Relaxed structures: RbKCd2P2

In RbKCd2P2, every P atom was replaced by As or Sb. Each began in the structure of RbKCd2P2, and the atoms and the lattice relaxed within its symmetry.

RbKCd2P2 (P-3m1), relaxed in BEEF-vdW (VASP):
{"group": "P-3m1", "cell": {"a": 4.486, "c": 10.54}, "sites": [["Cd", "2d", "1/3", "2/3", 0.2604], ["K", "1b", 0, 0, 0.5], ["P", "2d", "1/3", "2/3", 0.7415], ["Rb", "1a", 0, 0, 0]]}

RbKCd2As2 (P-3m1), relaxed in r2SCAN (VASP):
{"group": "P-3m1", "cell": {"a": 4.551, "c": 10.378}, "sites": [["As", "2d", "1/3", "2/3", 0.7415], ["Cd", "2d", "1/3", "2/3", 0.2611], ["K", "1b", 0, 0, 0.5], ["Rb", "1a", 0, 0, 0]]}

RbKCd2As2 (P-3m1), relaxed in BEEF-vdW (VASP):
{"group": "P-3m1", "cell": {"a": 4.66, "c": 10.666}, "sites": [["As", "2d", "1/3", "2/3", 0.7423], ["Cd", "2d", "1/3", "2/3", 0.2616], ["K", "1b", 0, 0, 0.5], ["Rb", "1a", 0, 0, 0]]}

RbKCd2Sb2 (P-3m1), relaxed in PBEsol (VASP):
{"group": "P-3m1", "cell": {"a": 4.799, "c": 10.513}, "sites": [["Cd", "2d", "1/3", "2/3", 0.2629], ["K", "1b", 0, 0, 0.5], ["Rb", "1a", 0, 0, 0], ["Sb", "2d", "1/3", "2/3", 0.7429]]}

RbKCd2Sb2 (P-3m1), relaxed in BEEF-vdW (VASP):
{"group": "P-3m1", "cell": {"a": 4.954, "c": 10.867}, "sites": [["Cd", "2d", "1/3", "2/3", 0.2661], ["K", "1b", 0, 0, 0.5], ["Rb", "1a", 0, 0, 0], ["Sb", "2d", "1/3", "2/3", 0.7432]]}

RbKCd2As2 (P-3m1), held on the lattice of RbKCd2P2, relaxed in r2SCAN (VASP):
{"group": "P-3m1", "cell": {"a": 4.409, "c": 10.303}, "sites": [["As", "2d", "1/3", "2/3", 0.7417], ["Cd", "2d", "1/3", "2/3", 0.2614], ["K", "1b", 0, 0, 0.5], ["Rb", "1a", 0, 0, 0]]}

RbKCd2As2 (P-3m1), held on the lattice of RbKCd2P2, relaxed in PBEsol (VASP):
{"group": "P-3m1", "cell": {"a": 4.372, "c": 10.231}, "sites": [["As", "2d", "1/3", "2/3", 0.7431], ["Cd", "2d", "1/3", "2/3", 0.2609], ["K", "1b", 0, 0, 0.5], ["Rb", "1a", 0, 0, 0]]}

RbKCd2As2 (P-3m1), held on the lattice of RbKCd2P2, relaxed in BEEF-vdW (VASP):
{"group": "P-3m1", "cell": {"a": 4.486, "c": 10.539}, "sites": [["As", "2d", "1/3", "2/3", 0.7432], ["Cd", "2d", "1/3", "2/3", 0.262], ["K", "1b", 0, 0, 0.5], ["Rb", "1a", 0, 0, 0]]}
